Relaxed structures: PbSe

Sheets with different numbers of (010) layers were taken from layered PbSe, stacked as in the bulk. Each sheet stands free in vacuum, and its atoms and in-plane lattice relaxed.

A sheet of PbSe (Cmcm), 4 layers, relaxed in rev-vdW-DF2 (Quantum ESPRESSO):
16
Lattice="4.3077 0 0 0 4.4417 0 0 0 33.8893" pbc="T T F"
Pb 2.154 1.11 6.495
Se 0 3.331 6.509
Se 2.154 1.11 9.319
Pb 0 3.331 9.342
Pb 0 1.11 12.483
Se 2.154 3.331 12.54
Se 0 1.11 15.324
Pb 2.154 3.331 15.38
Pb 2.154 1.11 18.509
Se 0 3.331 18.566
Se 2.154 1.11 21.35
Pb 0 3.331 21.406
Pb 0 1.11 24.547
Se 2.154 3.331 24.571
Se 0 1.11 27.38
Pb 2.154 3.331 27.394
